Relaxed structures: Mg2GeSiO6

One point defect at a time was put into Mg2GeSiO6: O vacancy (site 2 of 2); Mg vacancy (site 1 of 2); Ge vacancy. The perfect cell has 40 atoms. Its lattice was held, and the atoms relaxed.

Mg2GeSiO6 (R3), relaxed in PBEsol (GPAW):
{"group": "R3", "cell": {"a": 4.872, "c": 13.671}, "sites": [["Ge", "3a", 0, 0, 0.1548], ["Mg", "3a", 0, 0, 0.3583], ["Mg", "3a", 0, 0, 0.639], ["O", "9b", 0.018, 0.3034, 0.7582], ["O", "9b", 0.0434, 0.7088, 0.9099], ["Si", "3a", 0, 0, 0.8435]]}

A neutral O vacancy (site 2 of 2) in Mg2GeSiO6 (R3), 40-atom cell, relaxed in PBEsol (GPAW):
39
Lattice="4.8719 2.8128 -4.5571 0 -5.6255 -4.5571 -4.8719 2.8128 -4.5571" pbc="T T T"
Si -0.044 0.017 -11.536
O -0.867 1.197 -10.43
O -0.64 -1.285 -10.335
O 1.418 0.087 -10.34
Mg 2.486 -1.391 -9.483
Mg -0.032 2.777 -9.489
Mg -2.421 -1.417 -9.436
Mg -0.006 0.018 -8.752
O 3.357 -2.665 -7.949
O -1.48 -2.623 -7.861
O -3.934 -1.593 -7.869
O -1.811 -0.009 -7.862
O 3.044 0.039 -7.94
O 0.911 1.597 -7.891
O -1.506 2.635 -7.88
O 0.603 4.223 -7.868
Si -2.415 1.413 -6.963
Si 2.446 1.4 -6.989
Si 0.003 -2.857 -6.885
Ge 2.26 -1.433 -6.796
Ge -2.435 -1.405 -6.655
Ge 0.013 2.824 -6.676
O -0.648 -4.12 -5.798
O -0.766 -1.605 -5.8
O -3.089 0.128 -5.804
O 1.778 0.157 -5.823
O -0.994 1.492 -5.802
O 3.881 1.47 -5.83
O -3.209 2.608 -5.797
O 1.66 2.636 -5.808
O 1.404 -2.786 -5.728
Mg 0.01 0.016 -4.896
Mg -2.445 1.409 -4.168
Mg 2.444 1.391 -4.206
Mg 0.025 -2.811 -4.124
O 0.935 -1.206 -3.325
O -1.5 -0.157 -3.325
O 0.631 1.431 -3.31
Ge 0.015 -0.017 -2.114

A neutral Mg vacancy (site 1 of 2) in Mg2GeSiO6 (R3), 40-atom cell, spin-polarized, relaxed in PBEsol (GPAW):
{"group": "R3", "cell": {"a": 9.744, "c": 13.671}, "sites": [["Ge", "3a", 0, 0, 0.1632], ["Ge", "9b", 0.1663, 0.335, 0.4882], ["Mg", "3a", 0, 0, 0.6396], ["Mg", "9b", 0.1678, 0.3359, 0.6913], ["Mg", "9b", 0.1739, 0.3483, 0.974], ["O", "9b", 0.0008, 0.1862, 0.5751], ["O", "9b", 0.0009, 0.6882, 0.5784], ["O", "9b", 0.023, 0.8416, 0.0915], ["O", "9b", 0.0235, 0.1725, 0.2389], ["O", "9b", 0.0246, 0.3443, 0.0901], ["O", "9b", 0.1494, 0.6816, 0.092], ["O", "9b", 0.1506, 0.1428, 0.7589], ["O", "9b", 0.1674, 0.0183, 0.9101], ["Si", "3a", 0, 0, 0.8451], ["Si", "9b", 0.1663, 0.8314, 0.1762]]}

A neutral Ge vacancy in Mg2GeSiO6 (R3), 40-atom cell, spin-polarized, relaxed in PBEsol (GPAW):
{"group": "R3", "cell": {"a": 9.744, "c": 13.671}, "sites": [["Ge", "9b", 0.1654, 0.8314, 0.4888], ["Mg", "3a", 0, 0, 0.3344], ["Mg", "3a", 0, 0, 0.6413], ["Mg", "9b", 0.0016, 0.5021, 0.6352], ["Mg", "9b", 0.1652, 0.334, 0.6929], ["O", "9b", 0.0014, 0.6926, 0.5773], ["O", "9b", 0.0025, 0.186, 0.5762], ["O", "9b", 0.0218, 0.3442, 0.0929], ["O", "9b", 0.0265, 0.1814, 0.248], ["O", "9b", 0.0325, 0.8202, 0.0901], ["O", "9b", 0.1505, 0.1431, 0.7599], ["O", "9b", 0.1613, 0.6808, 0.0903], ["O", "9b", 0.1674, 0.0239, 0.912], ["Si", "3a", 0, 0, 0.8452], ["Si", "9b", 0.0004, 0.4974, 0.8448]]}
